Relaxed structures: MnPt2Zn8

Films of MnPt2Zn8 with (010) faces were cut to different thicknesses. Each has the bulk's composition, and bare surfaces. Indices refer to the conventional cell of the ordered crystal (Immm). The in-plane lattice was held at the bulk's, and all atoms relaxed.

The (010) surface of MnPt2Zn8 (Immm), 3.5 Å film, spin-polarized, not the ground state, relaxed in r2SCAN:
11
Lattice="4.2717 0 0 0 10.525 0 0 0 15.7262" pbc="T T F"
Zn 2.136 0 6.516
Zn 0 1.355 6.552
Zn 0 9.17 6.552
Pt 2.136 2.333 7.863
Zn 0 3.745 7.863
Mn 2.136 5.263 7.863
Zn 0 6.78 7.863
Pt 2.136 8.192 7.863
Zn 2.136 0 9.21
Zn 0 1.355 9.174
Zn 0 9.17 9.174

The (010) surface of MnPt2Zn8 (Immm), 3.5 Å film, spin-polarized, not the ground state, relaxed in PBEsol:
11
Lattice="4.2153 0 0 0 10.5382 0 0 0 15.7262" pbc="T T F"
Zn 2.108 0 6.555
Zn 0 1.388 6.571
Zn 0 9.15 6.571
Pt 2.108 2.372 7.863
Zn 0 3.818 7.863
Mn 2.108 5.269 7.863
Zn 0 6.72 7.863
Pt 2.108 8.166 7.863
Zn 2.108 0 9.171
Zn 0 1.388 9.155
Zn 0 9.15 9.155

The (010) surface of MnPt2Zn8 (Immm), 3.5 Å film, spin-polarized, not the ground state, relaxed in r2SCAN+rVV10:
11
Lattice="4.2561 0 0 0 10.4969 0 0 0 15.7262" pbc="T T F"
Zn 2.128 0 6.522
Zn 0 1.353 6.555
Zn 0 9.144 6.555
Pt 2.128 2.327 7.863
Zn 0 3.738 7.863
Mn 2.128 5.248 7.863
Zn 0 6.759 7.863
Pt 2.128 8.17 7.863
Zn 2.128 0 9.204
Zn 0 1.353 9.171
Zn 0 9.144 9.171

The (010) surface of MnPt2Zn8 (Immm), 7.0 Å film, spin-polarized, not the ground state, relaxed in r2SCAN:
22
Lattice="4.2717 0 0 0 10.525 0 0 0 19.217" pbc="T T F"
Zn 2.136 0 6.607
Zn 0 1.339 6.621
Zn 0 9.186 6.621
Zn 0 3.869 7.421
Zn 0 6.656 7.421
Pt 2.136 2.414 7.697
Pt 2.136 8.111 7.697
Mn 2.136 5.263 7.98
Zn 0 1.733 9.214
Zn 0 8.792 9.214
Zn 2.136 0 9.267
Zn 0 5.263 9.949
Zn 2.136 3.529 10.003
Zn 2.136 6.996 10.003
Mn 0 0 11.237
Pt 0 2.848 11.52
Pt 0 7.677 11.52
Zn 2.136 1.393 11.796
Zn 2.136 9.132 11.796
Zn 2.136 3.923 12.596
Zn 0 5.263 12.61
Zn 2.136 6.602 12.596

The (010) surface of MnPt2Zn8 (Immm), 7.0 Å film, spin-polarized, not the ground state, relaxed in PBEsol:
22
Lattice="4.2153 0 0 0 10.5382 0 0 0 19.217" pbc="T T F"
Zn 0 1.355 6.642
Zn 0 9.183 6.642
Zn 2.108 0 6.701
Zn 0 3.92 7.425
Zn 0 6.619 7.425
Pt 2.108 2.451 7.7
Pt 2.108 8.088 7.7
Mn 2.108 5.269 8.049
Zn 0 1.727 9.215
Zn 0 8.812 9.215
Zn 2.108 0 9.326
Zn 0 5.269 9.891
Zn 2.108 3.543 10.002
Zn 2.108 6.996 10.002
Mn 0 0 11.168
Pt 0 2.819 11.517
Pt 0 7.72 11.517
Zn 2.108 1.35 11.792
Zn 2.108 9.189 11.792
Zn 0 5.269 12.516
Zn 2.108 3.914 12.575
Zn 2.108 6.624 12.575

The (010) surface of MnPt2Zn8 (Immm), 7.0 Å film, spin-polarized, not the ground state, relaxed in r2SCAN+rVV10:
22
Lattice="4.2561 0 0 0 10.4969 0 0 0 19.217" pbc="T T F"
Zn 2.128 0 6.625
Zn 0 1.337 6.629
Zn 0 9.16 6.629
Zn 0 3.859 7.437
Zn 0 6.638 7.437
Pt 2.128 2.407 7.71
Pt 2.128 8.09 7.71
Mn 2.128 5.248 7.982
Zn 0 1.718 9.214
Zn 0 8.779 9.214
Zn 2.128 0 9.274
Zn 0 5.248 9.943
Zn 2.128 3.53 10.003
Zn 2.128 6.966 10.003
Mn 0 0 11.235
Pt 0 2.842 11.507
Pt 0 7.655 11.507
Zn 2.128 1.389 11.78
Zn 2.128 9.108 11.78
Zn 2.128 3.911 12.588
Zn 0 5.248 12.592
Zn 2.128 6.585 12.588
